Hexagonal Ba3VRh2O9 from first principles

The starting structure is that of Ba3Ir2CoO9 (P63/mmc), with Co replaced by V, and Ir replaced by Rh.

VASP relaxed the atoms and the lattice in PBE+U, with PBE PAW potentials (O, V_pv, Rh_pv, Ba_sv_GW), a 520 eV cutoff, Gaussian smearing of 0.05 eV, U = 3.25 eV on V d and 5×5×2 k-points along the computed cell's own vectors. r2SCAN was run once at that geometry, with no U, from the same starting spins. The spins are collinear and spin–orbit coupling is left out, so no moment has an orbital part. An atom's moment is the part within a sphere round it, so the atoms' moments needn't add up to the cell's. In a test, a search of spin orders like the one below ended with antiparallel spins for three in four known antiferromagnets, and with parallel ones for seven in eight ferromagnets.

Computing times, on virtual CPUs of a shared Intel Xeon server
Method | k-points | Work | Runs | Total CPU time
PBE+U (VASP) | 5×5×2 | 1 cell of 30 atoms, relaxed | 4 | 13 h
r2SCAN (VASP) | 5×5×2 | 1 cell of 30 atoms, fixed geometry | 1 | 2 h
A total includes any relaxation, mostly from another method's geometry, and further runs for band edges, spin states, other properties or references, whose cells and meshes can differ.

In a metal, r2SCAN tends to overstate moments. The PBE+U formation energy is against the pure elements, each relaxed by the same method but with no U on V. It includes the fitted corrections of Wang et al. (2021) that the Materials Project uses: −0.687 eV for each O and −1.700 eV for each V. In a test on known compounds, such values lay typically 0.05 eV per atom from measured enthalpies, and over 0.18 in one case of ten. It doesn't show whether the crystal is stable against other compounds.

The crystal is hexagonal (P63/mmc). Its 30-atom cell in extended XYZ format, in Å:
30
Lattice="5.7131 0 0 -2.8566 4.9477 0 0 0 14.2484" pbc="T T T"
O -1.296 2.55 10.686
O 4.152 2.397 3.562
O 1.296 2.55 10.686
O 1.561 2.397 3.562
O 0 4.795 10.686
O 2.857 0.153 3.562
O 1.367 0.789 1.094
O 1.489 4.158 13.155
O 4.346 0.789 1.094
O 1.489 4.158 8.218
O -1.489 4.158 13.155
O 1.367 0.789 6.03
O 2.857 3.369 1.094
O -1.489 4.158 8.218
O 0 1.579 13.155
O 4.346 0.789 6.03
O 0 1.579 8.218
O 2.857 3.369 6.03
V 0 0 7.124
V 0 0 0
Rh 2.857 1.649 2.211
Rh 0 3.298 12.037
Rh 0 3.298 9.336
Rh 2.857 1.649 4.913
Ba 2.857 1.649 8.389
Ba 0 3.298 5.859
Ba 0 3.298 1.265
Ba 2.857 1.649 12.983
Ba 0 0 10.686
Ba 0 0 3.562

Spin moments in μB, in the same order of atoms:
PBE+U: 0.03 0.03 0.03 0.03 0.03 0.03 0.04 0.04 0.04 0.04 0.04 0.04 0.04 0.04 0.04 0.04 0.04 0.04 −0.10 −0.10 0.27 0.27 0.27 0.27 0.00 0.00 0.00 0.00 0.00 0.00
r2SCAN: 0.05 0.05 0.05 0.05 0.05 0.05 0.05 0.05 0.05 0.05 0.05 0.05 0.05 0.05 0.05 0.05 0.05 0.05 −0.12 −0.12 0.31 0.31 0.31 0.31 0.00 0.00 0.00 0.00 0.00 0.00

Net spin moment of the 30-atom cell: PBE+U gives 1.73 μB, r2SCAN gives 2.00 μB
Formation energy: PBE+U gives −2.381 eV/atom
Volume: PBE+U gives 13.43 Å³ per atom

In PBE+U the state given has parallel spins, and no gap or one of under 0.1 eV. Its spins started with sizes of 3 μB on V and 1 μB on Rh. The crystal was first relaxed from a start with parallel spins, and one other pattern of signs was then tried at that geometry. The first state is the one given. The other had no atom with a moment of 0.1 μB or more, with a net moment of 0.00 μB for this cell, and lay 4 meV per atom of V above it. So small a difference leaves the true order open. The relaxation kept the symmetry of the atoms and their starting spins. Any distortions of under 0.02 Å were then averaged out.